Relaxed structures: AgNCO

The amount of Si in AgNCO was varied, by putting it in place of one O atom in cells of 48, 32 and 16 atoms. In each cell the atoms and the lattice relaxed.

Si substituting for O in AgNCO (Cmcm), 8.33% Si, spin-polarized, relaxed in r2SCAN+rVV10:
{"group": "Imm2", "cell": {"a": 11.17, "b": 11.591, "c": 10.884}, "sites": [["Ag", "4d", 0, 0.1252, 0.3345], ["Ag", "4d", 0, 0.3729, 0.3278], ["Ag", "8e", 0.1673, 0.1239, 0.8338], ["Ag", "8e", 0.1677, 0.3776, 0.8293], ["C", "2a", 0, 0, 0.4806], ["C", "2b", 0, 0.5, 0.4703], ["C", "4c", 0.1623, 0, 0.9809], ["C", "4c", 0.2, 0.5, 0.9879], ["C", "4d", 0, 0.2444, 0.1835], ["C", "8e", 0.1729, 0.2441, 0.6851], ["N", "2a", 0, 0, 0.5887], ["N", "2b", 0, 0.5, 0.5792], ["N", "4c", 0.1613, 0, 0.0889], ["N", "4c", 0.1776, 0.5, 0.0936], ["N", "4d", 0, 0.2495, 0.0757], ["N", "8e", 0.1714, 0.2472, 0.5769], ["O", "2a", 0, 0, 0.7018], ["O", "4c", 0.1598, 0.5, 0.206], ["O", "4c", 0.1599, 0, 0.202], ["O", "4d", 0, 0.2551, 0.9625], ["O", "8e", 0.1701, 0.252, 0.4634], ["Si", "2b", 0, 0.5, 0.7388]]}

Si substituting for O in AgNCO (Cmcm), 8.33% Si, spin-polarized, relaxed in rVV10:
{"group": "Imm2", "cell": {"a": 11.584, "b": 11.816, "c": 10.955}, "sites": [["Ag", "4d", 0, 0.1252, 0.3336], ["Ag", "4d", 0, 0.3735, 0.3289], ["Ag", "8e", 0.167, 0.3779, 0.8289], ["Ag", "8e", 0.1672, 0.124, 0.8334], ["C", "2a", 0, 0, 0.4783], ["C", "2b", 0, 0.5, 0.4713], ["C", "4c", 0.1622, 0, 0.9791], ["C", "4c", 0.1982, 0.5, 0.9868], ["C", "4d", 0, 0.2455, 0.1853], ["C", "8e", 0.172, 0.2443, 0.6861], ["N", "2a", 0, 0, 0.5866], ["N", "2b", 0, 0.5, 0.5801], ["N", "4c", 0.162, 0, 0.0873], ["N", "4c", 0.1772, 0.5, 0.0928], ["N", "4d", 0, 0.25, 0.0772], ["N", "8e", 0.1707, 0.2475, 0.5778], ["O", "2a", 0, 0, 0.7002], ["O", "4c", 0.1608, 0.5, 0.2059], ["O", "4c", 0.1616, 0, 0.201], ["O", "4d", 0, 0.255, 0.9635], ["O", "8e", 0.1695, 0.2525, 0.4637], ["Si", "2b", 0, 0.5, 0.7412]]}

Si substituting for O in AgNCO (Cmcm), 12.5% Si, spin-polarized, relaxed in r2SCAN+rVV10:
32
Lattice="-5.639 -5.4485 0 -1.863 5.4269 -5.7966 1.863 -5.4269 -5.7966" pbc="T T T"
N -1.78 -2.584 -10.144
O -1.981 -1.365 -10.144
Ag -0.034 -0.095 -8.729
O 0.036 -4.102 -7.293
O -3.809 -3.989 -7.326
N -3.773 -2.753 -7.311
C -3.73 -1.576 -7.29
C -1.867 -7.003 -7.201
N 0.011 -2.866 -7.245
C -0.02 -1.69 -7.213
O -1.827 1.324 -7.199
N -1.852 2.561 -7.247
Ag -5.541 -5.516 -5.807
Ag -1.925 -5.385 -5.798
Ag -3.771 -0.019 -5.757
Ag -1.897 5.332 -5.762
C -4.201 -9.243 -4.347
N -3.935 -8.095 -4.347
O -3.726 -6.875 -4.347
C -5.522 -3.956 -4.347
C -1.981 -3.797 -4.347
N -5.554 -2.772 -4.347
N -1.894 -2.623 -4.347
O -1.799 -1.396 -4.347
Si -5.63 -1.038 -4.347
C -3.381 1.695 -4.347
Ag -5.541 -5.516 -2.888
Ag -1.925 -5.385 -2.897
Ag -3.771 -0.019 -2.938
C -0.02 -1.69 -1.482
O -3.809 -3.989 -1.368
N -3.773 -2.753 -1.384

Si substituting for O in AgNCO (Cmcm), 12.5% Si, spin-polarized, relaxed in rVV10:
32
Lattice="-5.8732 -5.485 0 -1.9412 5.4641 -5.8962 1.9412 -5.4641 -5.8962" pbc="T T T"
N -1.827 -2.627 -10.318
O -1.995 -1.388 -10.318
Ag -0.002 -0.067 -8.881
O 0.021 -4.102 -7.41
O -3.949 -4.045 -7.405
N -0.005 -2.851 -7.367
N -3.916 -2.795 -7.418
C -3.877 -1.608 -7.42
N -1.946 2.613 -7.373
C -1.935 -7.072 -7.32
C -0.036 -1.665 -7.34
O -1.921 1.362 -7.331
Ag -5.854 -5.535 -5.901
Ag -1.958 -5.459 -5.893
Ag -3.932 -0.045 -5.862
Ag -1.943 5.397 -5.859
C -4.307 -9.28 -4.422
N -4.088 -8.113 -4.422
O -3.924 -6.871 -4.422
C -5.826 -3.966 -4.422
C -2.001 -3.866 -4.422
N -5.827 -2.774 -4.422
N -1.96 -2.68 -4.422
O -1.914 -1.434 -4.422
Si -5.862 -1.012 -4.422
C -3.547 1.67 -4.422
Ag -1.958 -5.459 -2.951
Ag -3.932 -0.045 -2.982
Ag -5.854 -5.535 -2.943
C -0.036 -1.665 -1.504
O -3.949 -4.045 -1.439
N -3.916 -2.795 -1.427
